Relaxed structures: SnZnO2

In SnZnO2, every Sn atom was replaced by Fe, Cu or Pb. Each began in the structure of SnZnO2, and the atoms and the lattice relaxed within its symmetry.

SnZnO2 (P4mm), unstable to distortion according to a learned potential, relaxed in rVV10 (our DFT code):
{"group": "P4mm", "cell": {"a": 3.92, "c": 4.527}, "sites": [["O", "2c", 0, 0.5, 0.4683], ["Sn", "1b", 0.5, 0.5, 0.7164], ["Zn", "1a", 0, 0, 0.3469]]}

SnZnO2 (P4mm), unstable to distortion according to a learned potential, relaxed in LDA (VASP):
{"group": "P4mm", "cell": {"a": 3.802, "c": 4.443}, "sites": [["O", "2c", 0, 0.5, 0.4693], ["Sn", "1b", 0.5, 0.5, 0.7166], ["Zn", "1a", 0, 0, 0.3448]]}

FeZnO2 (P4mm), spin-polarized, unstable to distortion according to a learned potential, relaxed in r2SCAN+rVV10 (our DFT code) (doubtful):
{"group": "P4mm", "cell": {"a": 3.948, "c": 3.315}, "sites": [["Fe", "1b", 0.5, 0.5, 0.4371], ["O", "2c", 0, 0.5, 0.4836], ["Zn", "1a", 0, 0, 0.5957]]}

CuZnO2 (P4mm), unstable to distortion according to a learned potential, relaxed in rVV10 (our DFT code):
{"group": "P4mm", "cell": {"a": 3.9, "c": 3.277}, "sites": [["Cu", "1b", 0.5, 0.5, 0.6065], ["O", "2c", 0, 0.5, 0.5218], ["Zn", "1a", 0, 0, 0.3499]]}

CuZnO2 (P4mm), unstable to distortion according to a learned potential, relaxed in LDA (VASP):
{"group": "P4mm", "cell": {"a": 3.782, "c": 3.064}, "sites": [["Cu", "1b", 0.5, 0.5, 0.6162], ["O", "2c", 0, 0.5, 0.5299], ["Zn", "1a", 0, 0, 0.3241]]}

PbZnO2 (P4mm), relaxed in rVV10 (our DFT code):
{"group": "P4mm", "cell": {"a": 4.045, "c": 4.054}, "sites": [["O", "2c", 0, 0.5, 0.4412], ["Pb", "1b", 0.5, 0.5, 0.7604], ["Zn", "1a", 0, 0, 0.3571]]}

PbZnO2 (P4mm), relaxed in LDA (VASP):
{"group": "P4mm", "cell": {"a": 3.934, "c": 3.941}, "sites": [["O", "2c", 0, 0.5, 0.4401], ["Pb", "1b", 0.5, 0.5, 0.7613], ["Zn", "1a", 0, 0, 0.3585]]}

PbZnO2 (P4mm), relaxed in r2SCAN+rVV10 (our DFT code):
{"group": "P4mm", "cell": {"a": 3.954, "c": 4.119}, "sites": [["O", "2c", 0, 0.5, 0.4451], ["Pb", "1b", 0.5, 0.5, 0.7485], ["Zn", "1a", 0, 0, 0.3614]]}

PbZnO2 (P4mm), held on the lattice of SnZnO2, relaxed in rVV10 (our DFT code):
{"group": "P4mm", "cell": {"a": 3.92, "c": 4.526}, "sites": [["O", "2c", 0, 0.5, 0.4538], ["Pb", "1b", 0.5, 0.5, 0.7411], ["Zn", "1a", 0, 0, 0.3512]]}

PbZnO2 (P4mm), held on the lattice of SnZnO2, relaxed in LDA (VASP):
{"group": "P4mm", "cell": {"a": 3.802, "c": 4.449}, "sites": [["O", "2c", 0, 0.5, 0.454], ["Pb", "1b", 0.5, 0.5, 0.7408], ["Zn", "1a", 0, 0, 0.3512]]}

PbZnO2 (P4mm), held on the lattice of SnZnO2, relaxed in r2SCAN+rVV10 (our DFT code):
{"group": "P4mm", "cell": {"a": 3.82, "c": 4.569}, "sites": [["O", "2c", 0, 0.5, 0.4565], ["Pb", "1b", 0.5, 0.5, 0.7342], ["Zn", "1a", 0, 0, 0.3529]]}
